Relaxed structures: TaC

The outermost plane of Ta on both faces of a (110) film of TaC was replaced by Ti, Zr or Nb. The film has 10 atoms in its cell. They relaxed, at the in-plane lattice that an earlier step gave it.

A (110) film of TaC, about 8 Å thick, relaxed in PBEsol:
10
Lattice="3.1396 0 0 0 4.4401 0 0 0 19.2792" pbc="T T F"
C 1.57 0 6.489
Ta 1.57 2.22 6.697
Ta 0 0 7.973
C 0 2.22 8.061
C 1.57 0 9.64
Ta 1.57 2.22 9.64
C 0 2.22 11.218
Ta 0 0 11.306
Ta 1.57 2.22 12.582
C 1.57 0 12.79

A (110) film of TaC, about 8 Å thick, with Ti for the outermost Ta, relaxed in PBEsol:
10
Lattice="3.1396 0 0 0 4.4401 0 0 0 19.3012" pbc="T T F"
C 1.57 0 6.582
Ti 1.57 2.22 6.741
Ta 0 0 7.991
C 0 2.22 8.049
C 1.57 0 9.651
Ta 1.57 2.22 9.651
Ta 0 0 11.31
C 0 2.22 11.252
Ti 1.57 2.22 12.56
C 1.57 0 12.719

A (110) film of TaC, about 8 Å thick, with Zr for the outermost Ta, relaxed in PBEsol:
10
Lattice="3.1396 0 0 0 4.4401 0 0 0 19.3012" pbc="T T F"
Zr 1.57 2.22 6.54
C 1.57 0 6.578
Ta 0 0 8.011
C 0 2.22 8.06
C 1.57 0 9.651
Ta 1.57 2.22 9.651
C 0 2.22 11.241
Ta 0 0 11.291
C 1.57 0 12.723
Zr 1.57 2.22 12.761

A (110) film of TaC, about 8 Å thick, with Nb for the outermost Ta, relaxed in PBEsol:
10
Lattice="3.1396 0 0 0 4.4401 0 0 0 19.3012" pbc="T T F"
C 1.57 0 6.506
Nb 1.57 2.22 6.704
Ta 0 0 7.979
C 0 2.22 8.076
C 1.57 0 9.651
Ta 1.57 2.22 9.651
C 0 2.22 11.225
Ta 0 0 11.323
Nb 1.57 2.22 12.597
C 1.57 0 12.795
